Crystal record: FeCo2Pt (P2/m)

This crystal was derived from FeCo2Pd (P2/m; itself made from Co by substitution) by replacing Pd by Pt.

PBEsol: plane-wave DFT (GPAW), gave the structure
SevenNet-l3i5: machine-learned potential, relaxed for itself

Computing times, on virtual CPUs of a shared server
Method | k-points | One run
PBEsol (GPAW) | 9×15×9 | 4 min on 8 CPUs
SevenNet-l3i5 | n/a | under 1 s on 1 CPU
One run is the wall time to compute the 4-atom cell from scratch, at fixed geometry with those k-points, plus any analysis of its bands, orbitals and charges, which differs between methods.

The density of states is a broadened average over interpolated bands, and can be 20% or more from the value at the Fermi level itself. The Fermi velocity is from interpolated bands, which at times puts it 10 to 20% too low. Bulk FeCo2Pt was computed with parallel spins. At its relaxed geometry under PBEsol, one antiparallel start ends about 145 meV per magnetic atom higher, and no other order was tried.

data_FeCo2Pt
_symmetry_space_group_name_H-M 'P2/m'
_symmetry_Int_Tables_number 10
_cell_length_a 4.413
_cell_length_b 2.611
_cell_length_c 4.448
_cell_angle_alpha 90
_cell_angle_beta 109.06
_cell_angle_gamma 90
loop_
_atom_site_label
_atom_site_fract_x
_atom_site_fract_y
_atom_site_fract_z
Fe1 0 0.5 0.5
Co1 0.5 0.5 0
Co2 0.5 0 0.5
Pt1 0 0 0

Formation energy (eV/atom): PBEsol gives −0.031, SevenNet-l3i5 gives −0.074
Spin moment per atom (μB): PBEsol gives 1.60
Volume per atom (Å³): PBEsol gives 12.11, SevenNet-l3i5 gives 12.62
Bulk modulus (GPa): SevenNet-l3i5 gives 218
Density of states at E_F (states/eV per atom): PBEsol gives 0.91
Mean Fermi velocity (10⁵ m/s): PBEsol gives 3.0

It has no band gap in PBEsol, and the states at the Fermi level are mainly Co d. LAK in the program VASP has no result, as it relaxes the parent to another structure.

At 0 K, SevenNet-l3i5 finds it unstable, with imaginary vibration at the zone centre (down to 31i cm⁻¹).